Relaxed structures: Sn2Se3S

In Sn2Se3S, every Se atom was replaced by O or Te. Each began in the structure of Sn2Se3S, and the atoms and the lattice relaxed within its symmetry.

Sn2Se3S (R-3m), relaxed in r2SCAN (VASP):
{"group": "R-3m", "cell": {"a": 7.591, "c": 19.003}, "sites": [["S", "6c", 0, 0, 0.2405], ["Se", "18h", 0.0028, 0.5014, 0.2503], ["Sn", "3a", 0, 0, 0], ["Sn", "9d", 0, 0.5, 0.5]]}

Sn2Se3S (R-3m), relaxed in PBEsol (Quantum ESPRESSO):
{"group": "R-3m", "cell": {"a": 7.511, "c": 18.848}, "sites": [["S", "6c", 0, 0, 0.2421], ["Se", "18h", 0.0081, 0.5041, 0.2509], ["Sn", "3a", 0, 0, 0], ["Sn", "9d", 0, 0.5, 0.5]]}

Sn2Se3S (R-3m), relaxed in LDA (VASP):
{"group": "R-3m", "cell": {"a": 7.436, "c": 18.671}, "sites": [["S", "6c", 0, 0, 0.2428], ["Se", "18h", 0.0104, 0.5052, 0.2513], ["Sn", "3a", 0, 0, 0], ["Sn", "9d", 0, 0.5, 0.5]]}

Sn2Te3S (R-3m), relaxed in PBEsol (Quantum ESPRESSO):
{"group": "R-3m", "cell": {"a": 7.757, "c": 20.495}, "sites": [["S", "6c", 0, 0, 0.2332], ["Sn", "3a", 0, 0, 0], ["Sn", "9d", 0, 0.5, 0.5], ["Te", "18h", 0.0338, 0.5169, 0.2534]]}

Sn2Te3S (R-3m), relaxed in LDA (VASP):
{"group": "R-3m", "cell": {"a": 7.696, "c": 20.222}, "sites": [["S", "6c", 0, 0, 0.2341], ["Sn", "3a", 0, 0, 0], ["Sn", "9d", 0, 0.5, 0.5], ["Te", "18h", 0.0359, 0.518, 0.2541]]}

Sn2Te3S (R-3m), held on the lattice of Sn2Se3S, relaxed in r2SCAN (VASP):
{"group": "R-3m", "cell": {"a": 7.592, "c": 19.003}, "sites": [["S", "6c", 0, 0, 0.2395], ["Sn", "3a", 0, 0, 0], ["Sn", "9d", 0, 0.5, 0.5], ["Te", "18h", 0.0403, 0.5201, 0.2568]]}

Sn2Te3S (R-3m), held on the lattice of Sn2Se3S, relaxed in PBEsol (Quantum ESPRESSO):
{"group": "R-3m", "cell": {"a": 7.512, "c": 18.852}, "sites": [["S", "6c", 0, 0, 0.2427], ["Sn", "3a", 0, 0, 0], ["Sn", "9d", 0, 0.5, 0.5], ["Te", "18h", 0.0493, 0.5247, 0.2582]]}
